Relaxed structures: Hf2Pd3In

In Hf2Pd3In, one In atom in 6 was replaced by Mg, Al or Cd. All runs used one cell of 36 atoms, in which the atoms and the lattice relaxed.

Hf2Pd3In (P-3m1), relaxed in PBEsol:
{"group": "P-3m1", "cell": {"a": 4.617, "c": 11.406}, "sites": [["Hf", "1a", 0, 0, 0], ["Hf", "1b", 0, 0, 0.5], ["Hf", "2d", "1/3", "2/3", 0.177], ["In", "2d", "1/3", "2/3", 0.6683], ["Pd", "2c", 0, 0, 0.2427], ["Pd", "2d", "1/3", "2/3", 0.4235], ["Pd", "2d", "1/3", "2/3", 0.936]]}

Hf2Pd3In (P-3m1), relaxed in HSE06:
{"group": "P-3m1", "cell": {"a": 4.653, "c": 11.507}, "sites": [["Hf", "1a", 0, 0, 0], ["Hf", "1b", 0, 0, 0.5], ["Hf", "2d", "1/3", "2/3", 0.8234], ["In", "2d", "1/3", "2/3", 0.3326], ["Pd", "2c", 0, 0, 0.2439], ["Pd", "2d", "1/3", "2/3", 0.063], ["Pd", "2d", "1/3", "2/3", 0.5778]]}

Mg substituting for In in Hf2Pd3In (P-3m1), 1 in 6, relaxed in r2SCAN:
{"group": "P31m", "cell": {"a": 8.04, "c": 11.467}, "sites": [["Hf", "1a", 0, 0, 0.1802], ["Hf", "2b", "1/3", "2/3", 0.1765], ["Hf", "3c", 0, 0.3356, 0.8232], ["Hf", "3c", 0, 0.6648, 0.4996], ["Hf", "3c", 0, 0.6685, 0.9982], ["In", "2b", "1/3", "2/3", 0.6667], ["In", "3c", 0, 0.3311, 0.3334], ["Mg", "1a", 0, 0, 0.6706], ["Pd", "1a", 0, 0, 0.4327], ["Pd", "1a", 0, 0, 0.9368], ["Pd", "2b", "1/3", "2/3", 0.4216], ["Pd", "2b", "1/3", "2/3", 0.9376], ["Pd", "3c", 0, 0.324, 0.5795], ["Pd", "3c", 0, 0.3329, 0.0656], ["Pd", "3c", 0, 0.6649, 0.2396], ["Pd", "3c", 0, 0.6745, 0.7525]]}

Mg substituting for In in Hf2Pd3In (P-3m1), 1 in 6, relaxed in PBEsol:
{"group": "P31m", "cell": {"a": 7.991, "c": 11.389}, "sites": [["Hf", "1a", 0, 0, 0.1804], ["Hf", "2b", "1/3", "2/3", 0.1762], ["Hf", "3c", 0, 0.3357, 0.8234], ["Hf", "3c", 0, 0.6644, 0.4994], ["Hf", "3c", 0, 0.6686, 0.9982], ["In", "2b", "1/3", "2/3", 0.6668], ["In", "3c", 0, 0.3306, 0.3331], ["Mg", "1a", 0, 0, 0.6715], ["Pd", "1a", 0, 0, 0.4331], ["Pd", "1a", 0, 0, 0.9368], ["Pd", "2b", "1/3", "2/3", 0.4214], ["Pd", "2b", "1/3", "2/3", 0.9368], ["Pd", "3c", 0, 0.3242, 0.5794], ["Pd", "3c", 0, 0.3336, 0.0662], ["Pd", "3c", 0, 0.6643, 0.2402], ["Pd", "3c", 0, 0.6737, 0.752]]}

Mg substituting for In in Hf2Pd3In (P-3m1), 1 in 6, relaxed in HSE06:
{"group": "P31m", "cell": {"a": 8.051, "c": 11.493}, "sites": [["Hf", "1a", 0, 0, 0.1802], ["Hf", "2b", "1/3", "2/3", 0.1757], ["Hf", "3c", 0, 0.3348, 0.8239], ["Hf", "3c", 0, 0.6648, 0.4994], ["Hf", "3c", 0, 0.6683, 0.9983], ["In", "2b", "1/3", "2/3", 0.6658], ["In", "3c", 0, 0.3308, 0.3339], ["Mg", "1a", 0, 0, 0.6705], ["Pd", "1a", 0, 0, 0.4328], ["Pd", "1a", 0, 0, 0.9385], ["Pd", "2b", "1/3", "2/3", 0.42], ["Pd", "2b", "1/3", "2/3", 0.9376], ["Pd", "3c", 0, 0.3238, 0.5802], ["Pd", "3c", 0, 0.3321, 0.0656], ["Pd", "3c", 0, 0.6644, 0.2412], ["Pd", "3c", 0, 0.6735, 0.7509]]}

Al substituting for In in Hf2Pd3In (P-3m1), 1 in 6, relaxed in r2SCAN:
{"group": "P31m", "cell": {"a": 7.982, "c": 11.536}, "sites": [["Al", "1a", 0, 0, 0.6544], ["Hf", "1a", 0, 0, 0.174], ["Hf", "2b", "1/3", "2/3", 0.1801], ["Hf", "3c", 0, 0.3474, 0.8277], ["Hf", "3c", 0, 0.667, 0.5008], ["Hf", "3c", 0, 0.6895, 0.997], ["In", "2b", "1/3", "2/3", 0.6712], ["In", "3c", 0, 0.3359, 0.3361], ["Pd", "1a", 0, 0, 0.4206], ["Pd", "1a", 0, 0, 0.8782], ["Pd", "2b", "1/3", "2/3", 0.4276], ["Pd", "2b", "1/3", "2/3", 0.9444], ["Pd", "3c", 0, 0.3238, 0.5836], ["Pd", "3c", 0, 0.3646, 0.0785], ["Pd", "3c", 0, 0.6725, 0.2391], ["Pd", "3c", 0, 0.6906, 0.746]]}

Al substituting for In in Hf2Pd3In (P-3m1), 1 in 6, relaxed in PBEsol:
{"group": "P31m", "cell": {"a": 7.931, "c": 11.453}, "sites": [["Al", "1a", 0, 0, 0.6523], ["Hf", "1a", 0, 0, 0.1699], ["Hf", "2b", "1/3", "2/3", 0.1808], ["Hf", "3c", 0, 0.3491, 0.829], ["Hf", "3c", 0, 0.6672, 0.5003], ["Hf", "3c", 0, 0.6909, 0.9967], ["In", "2b", "1/3", "2/3", 0.6728], ["In", "3c", 0, 0.3359, 0.3357], ["Pd", "1a", 0, 0, 0.4183], ["Pd", "1a", 0, 0, 0.8767], ["Pd", "2b", "1/3", "2/3", 0.4287], ["Pd", "2b", "1/3", "2/3", 0.9443], ["Pd", "3c", 0, 0.3255, 0.5835], ["Pd", "3c", 0, 0.3662, 0.0799], ["Pd", "3c", 0, 0.6726, 0.2405], ["Pd", "3c", 0, 0.6921, 0.7443]]}

Al substituting for In in Hf2Pd3In (P-3m1), 1 in 6, relaxed in HSE06:
{"group": "P31m", "cell": {"a": 7.999, "c": 11.551}, "sites": [["Al", "1a", 0, 0, 0.6551], ["Hf", "1a", 0, 0, 0.1756], ["Hf", "2b", "1/3", "2/3", 0.1794], ["Hf", "3c", 0, 0.3457, 0.8274], ["Hf", "3c", 0, 0.667, 0.5011], ["Hf", "3c", 0, 0.6875, 0.9971], ["In", "2b", "1/3", "2/3", 0.6707], ["In", "3c", 0, 0.3365, 0.3362], ["Pd", "1a", 0, 0, 0.4202], ["Pd", "1a", 0, 0, 0.879], ["Pd", "2b", "1/3", "2/3", 0.4266], ["Pd", "2b", "1/3", "2/3", 0.944], ["Pd", "3c", 0, 0.3236, 0.5836], ["Pd", "3c", 0, 0.3645, 0.0786], ["Pd", "3c", 0, 0.6732, 0.2395], ["Pd", "3c", 0, 0.6912, 0.746]]}

Cd substituting for In in Hf2Pd3In (P-3m1), 1 in 6, relaxed in r2SCAN:
{"group": "P31m", "cell": {"a": 8.045, "c": 11.474}, "sites": [["Cd", "1a", 0, 0, 0.6722], ["Hf", "1a", 0, 0, 0.1803], ["Hf", "2b", "1/3", "2/3", 0.1756], ["Hf", "3c", 0, 0.329, 0.8222], ["Hf", "3c", 0, 0.6664, 0.9994], ["Hf", "3c", 0, 0.6667, 0.5008], ["In", "2b", "1/3", "2/3", 0.6666], ["In", "3c", 0, 0.3317, 0.3321], ["Pd", "1a", 0, 0, 0.4281], ["Pd", "1a", 0, 0, 0.9411], ["Pd", "2b", "1/3", "2/3", 0.4213], ["Pd", "2b", "1/3", "2/3", 0.9337], ["Pd", "3c", 0, 0.3326, 0.0636], ["Pd", "3c", 0, 0.3327, 0.5764], ["Pd", "3c", 0, 0.6614, 0.7579], ["Pd", "3c", 0, 0.6634, 0.2422]]}

Cd substituting for In in Hf2Pd3In (P-3m1), 1 in 6, relaxed in PBEsol:
{"group": "P31m", "cell": {"a": 7.995, "c": 11.39}, "sites": [["Cd", "1a", 0, 0, 0.6726], ["Hf", "1a", 0, 0, 0.1802], ["Hf", "2b", "1/3", "2/3", 0.1754], ["Hf", "3c", 0, 0.3285, 0.8222], ["Hf", "3c", 0, 0.6662, 0.9994], ["Hf", "3c", 0, 0.6668, 0.5009], ["In", "2b", "1/3", "2/3", 0.667], ["In", "3c", 0, 0.3315, 0.3317], ["Pd", "1a", 0, 0, 0.4281], ["Pd", "1a", 0, 0, 0.9403], ["Pd", "2b", "1/3", "2/3", 0.4214], ["Pd", "2b", "1/3", "2/3", 0.9329], ["Pd", "3c", 0, 0.3324, 0.0642], ["Pd", "3c", 0, 0.3327, 0.5763], ["Pd", "3c", 0, 0.6612, 0.7574], ["Pd", "3c", 0, 0.6634, 0.2431]]}

Cd substituting for In in Hf2Pd3In (P-3m1), 1 in 6, relaxed in HSE06:
{"group": "P31m", "cell": {"a": 8.056, "c": 11.497}, "sites": [["Cd", "1a", 0, 0, 0.6723], ["Hf", "1a", 0, 0, 0.1804], ["Hf", "2b", "1/3", "2/3", 0.1746], ["Hf", "3c", 0, 0.328, 0.8228], ["Hf", "3c", 0, 0.6663, 0.9993], ["Hf", "3c", 0, 0.6665, 0.5006], ["In", "2b", "1/3", "2/3", 0.6658], ["In", "3c", 0, 0.3312, 0.3326], ["Pd", "1a", 0, 0, 0.4281], ["Pd", "1a", 0, 0, 0.943], ["Pd", "2b", "1/3", "2/3", 0.4197], ["Pd", "2b", "1/3", "2/3", 0.9329], ["Pd", "3c", 0, 0.3326, 0.0636], ["Pd", "3c", 0, 0.3333, 0.5771], ["Pd", "3c", 0, 0.6594, 0.7566], ["Pd", "3c", 0, 0.6624, 0.244]]}
